Relaxed structures: BaAlGe

In BaAlGe, a fraction x of the Ge atoms was replaced by Si. Every composition used one cell of 9 atoms with 3 of these sites, and the atoms and the lattice relaxed.

BaAlGe (P-6m2), relaxed in PBE (GPAW):
{"group": "P-6m2", "cell": {"a": 4.396, "c": 5.178}, "sites": [["Al", "1f", "2/3", "1/3", 0.5], ["Ba", "1a", 0, 0, 0], ["Ge", "1d", "1/3", "2/3", 0.5]]}

Ba3Al3Si2Ge (R32), relaxed in PBE (GPAW):
{"group": "R32", "cell": {"a": 7.528, "c": 15.538}, "sites": [["Al", "9d", 0, 0.3375, 0], ["Ba", "9e", 0, 0.6666, 0.5], ["Ge", "3a", 0, 0, 0], ["Si", "6c", 0, 0, 0.3332]]}

BaAlSi (P-6m2), relaxed in PBE (GPAW):
{"group": "P-6m2", "cell": {"a": 4.324, "c": 5.178}, "sites": [["Al", "1f", "2/3", "1/3", 0.5], ["Ba", "1a", 0, 0, 0], ["Si", "1d", "1/3", "2/3", 0.5]]}
